Relaxed structures: HfTiSe2Te2

In HfTiSe2Te2, every Ti atom was replaced by V, Nb or Sn. Each began in the structure of HfTiSe2Te2, and the atoms and the lattice relaxed within its symmetry.

HfTiSe2Te2 (Cm), relaxed in rVV10:
{"group": "Cm", "cell": {"a": 14.4, "b": 3.797, "c": 6.602, "beta": 115.56}, "sites": [["Hf", "2a", 0.5, 0.5, 0.9874], ["Se", "2a", 0.1195, 0.5, 0.9414], ["Se", "2a", 0.3837, 0.5, 0.5443], ["Te", "2a", 0.1364, 0, 0.466], ["Te", "2a", 0.3608, 0, 0.0487], ["Ti", "2a", 0.4997, 0, 0.5123]]}

HfTiSe2Te2 (Cm), relaxed in HSE06+D3(BJ):
{"group": "Cm", "cell": {"a": 13.816, "b": 3.694, "c": 6.389, "beta": 116.13}, "sites": [["Hf", "2a", 0.4995, 0.5, 0.9879], ["Se", "2a", 0.1237, 0.5, 0.9456], ["Se", "2a", 0.3793, 0.5, 0.5371], ["Te", "2a", 0.1405, 0, 0.4729], ["Te", "2a", 0.3566, 0, 0.0446], ["Ti", "2a", 0.0003, 0.5, 0.5118]]}

HfVSe2Te2 (Cm), spin-polarized, relaxed in rVV10:
{"group": "Cm", "cell": {"a": 14.44, "b": 3.724, "c": 6.557, "beta": 116.18}, "sites": [["Hf", "2a", 0.0002, 0, 0.9796], ["Se", "2a", 0.1228, 0.5, 0.9485], ["Se", "2a", 0.382, 0.5, 0.5369], ["Te", "2a", 0.1337, 0, 0.4729], ["Te", "2a", 0.3616, 0, 0.0486], ["V", "2a", 0.4997, 0, 0.5134]]}

HfVSe2Te2 (Cm), spin-polarized, relaxed in HSE06+D3(BJ):
{"group": "Cm", "cell": {"a": 13.818, "b": 3.622, "c": 6.437, "beta": 117.19}, "sites": [["Hf", "2a", 0.001, 0, 0.0258], ["Se", "2a", 0.13, 0.5, 0.2978], ["Se", "2a", 0.3749, 0.5, 0.2225], ["Te", "2a", 0.1364, 0, 0.7926], ["Te", "2a", 0.3585, 0, 0.6795], ["V", "2a", 0.4993, 0, 0.4817]]}

HfNbSe2Te2 (Cm), relaxed in rVV10:
{"group": "Cm", "cell": {"a": 14.549, "b": 3.749, "c": 6.517, "beta": 114.9}, "sites": [["Hf", "2a", 0.4998, 0.5, 0.9856], ["Nb", "2a", 0.0006, 0.5, 0.509], ["Se", "2a", 0.1222, 0.5, 0.9492], ["Se", "2a", 0.3782, 0.5, 0.5454], ["Te", "2a", 0.14, 0, 0.4671], ["Te", "2a", 0.3591, 0, 0.0437]]}

HfNbSe2Te2 (Cm), relaxed in HSE06+D3(BJ):
{"group": "Cm", "cell": {"a": 13.92, "b": 3.612, "c": 6.276, "beta": 115.56}, "sites": [["Hf", "2a", 0.4994, 0.5, 0.9865], ["Nb", "2a", 0.001, 0.5, 0.5094], ["Se", "2a", 0.1281, 0.5, 0.9556], ["Se", "2a", 0.3726, 0.5, 0.537], ["Te", "2a", 0.1453, 0, 0.4745], ["Te", "2a", 0.3535, 0, 0.037]]}

HfSnSe2Te2 (Cm), relaxed in rVV10:
{"group": "Cm", "cell": {"a": 14.466, "b": 3.904, "c": 7.253, "beta": 118.65}, "sites": [["Hf", "2a", 0.0062, 0, 0.0299], ["Se", "2a", 0.1265, 0.5, 0.2753], ["Se", "2a", 0.3718, 0.5, 0.1842], ["Sn", "2a", 0.4942, 0, 0.4877], ["Te", "2a", 0.1375, 0, 0.8135], ["Te", "2a", 0.3639, 0, 0.7093]]}

HfSnSe2Te2 (Cm), relaxed in HSE06+D3(BJ):
{"group": "Cm", "cell": {"a": 14.312, "b": 3.759, "c": 6.893, "beta": 118.01}, "sites": [["Hf", "2a", 0.4961, 0.5, 0.0143], ["Se", "2a", 0.1247, 0, 0.4419], ["Se", "2a", 0.3754, 0, 0.0364], ["Sn", "2a", 0.0035, 0.5, 0.5004], ["Te", "2a", 0.1393, 0.5, 0.9683], ["Te", "2a", 0.361, 0.5, 0.5387]]}

HfSnSe2Te2 (Cm), held on the lattice of HfTiSe2Te2, relaxed in r2SCAN+D3(BJ):
{"group": "Cm", "cell": {"a": 14.335, "b": 3.759, "c": 6.525, "beta": 115.32}, "sites": [["Hf", "2a", 0, 0, 0.9865], ["Se", "2a", 0.1214, 0.5, 0.9622], ["Se", "2a", 0.3762, 0.5, 0.556], ["Sn", "2a", 0.001, 0.5, 0.5021], ["Te", "2a", 0.1434, 0, 0.4606], ["Te", "2a", 0.3579, 0, 0.0326]]}

HfSnSe2Te2 (Cm), held on the lattice of HfTiSe2Te2, relaxed in rVV10:
{"group": "Cm", "cell": {"a": 14.406, "b": 3.797, "c": 6.603, "beta": 115.6}, "sites": [["Hf", "2a", 0.4975, 0.5, 0.984], ["Se", "2a", 0.1233, 0.5, 0.9712], ["Se", "2a", 0.3727, 0.5, 0.5538], ["Sn", "2a", 0.0035, 0.5, 0.5041], ["Te", "2a", 0.1491, 0, 0.4589], ["Te", "2a", 0.354, 0, 0.028]]}

HfSnSe2Te2 (Cm), held on the lattice of HfTiSe2Te2, relaxed in HSE06+D3(BJ):
{"group": "Cm", "cell": {"a": 13.816, "b": 3.694, "c": 6.389, "beta": 116.12}, "sites": [["Hf", "2a", 0.0029, 0, 0.0153], ["Se", "2a", 0.1294, 0, 0.4553], ["Se", "2a", 0.3734, 0, 0.0296], ["Sn", "2a", 0.496, 0, 0.4947], ["Te", "2a", 0.1492, 0.5, 0.9707], ["Te", "2a", 0.3491, 0.5, 0.5345]]}
